Computed properties of Ge2SiCN4O2 (P1)

Ge2SiCN4O2 was derived from GeSiN2O (Cc; itself made from Si2N2O by substitution) by replacing 50% of the Si by C in an ordered pattern.

The geometry is from PBEsol (GPAW, 850 eV cutoff). Single-point runs followed with the hybrid HSE06 (VASP). Values from the machine-learned potential SevenNet-l3i5 follow a separate relaxation.

Computing times, on virtual CPUs of a shared server
Method | k-points | One run
PBEsol (GPAW) | 6×6×5 | 2.9 min on 6 CPUs
r2SCAN (VASP) | 6×6×5 | not given
HSE06 (VASP) | 3×3×3 | not given
SevenNet-l3i5 | n/a | 1.2 s on 1 CPU
One run is the wall time to compute the 10-atom cell from scratch, at fixed geometry with those k-points, plus any analysis of its bands, orbitals and charges, which differs between methods.

The formation energy's elemental references include diamond-cubic C.

Property | Method and value
Band gap (eV) | PBEsol gives 3.50, HSE06 gives 5.16
Formation energy (eV/atom) | PBEsol gives −0.676, SevenNet-l3i5 gives −0.607
Volume per atom (Å³) | PBEsol gives 11.10, SevenNet-l3i5 gives 11.46
Bulk modulus (GPa) | SevenNet-l3i5 gives 106
Harmonic-mean electron mass (m_e) | PBEsol gives 0.580
Harmonic-mean hole mass (m_e) | PBEsol gives 1.56

In PBEsol the gap is indirect; the valence edge is mainly N p; the conduction edge is mainly Ge s and N s.

At 0 K, SevenNet-l3i5 finds no imaginary vibration in a supercell of 80 atoms. Its PBEsol energy of mixing from GeSiN2O and GeCN2O in the Cc structure is +25 meV/atom.

The crystal is triclinic (P1). Its primitive cell in POSCAR format:
Ge2SiCN4O2
1.0
-5.1288 0.0164 0.0203
-2.3145 4.58 0.0536
0.0677 -0.0763 -4.7336
N O C Si Ge
4 2 1 1 2
Direct
0.6884 0.9397 0.4294
0.3718 0.0619 0.8395
0.8698 0.709 0.8792
0.0403 0.3484 0.3374
0.7397 0.2067 0.8325
0.2836 0.7158 0.2924
0.6701 0.9798 0.7343
0.9821 0.6909 0.233
0.3581 0.014 0.2202
0.9961 0.3338 0.7168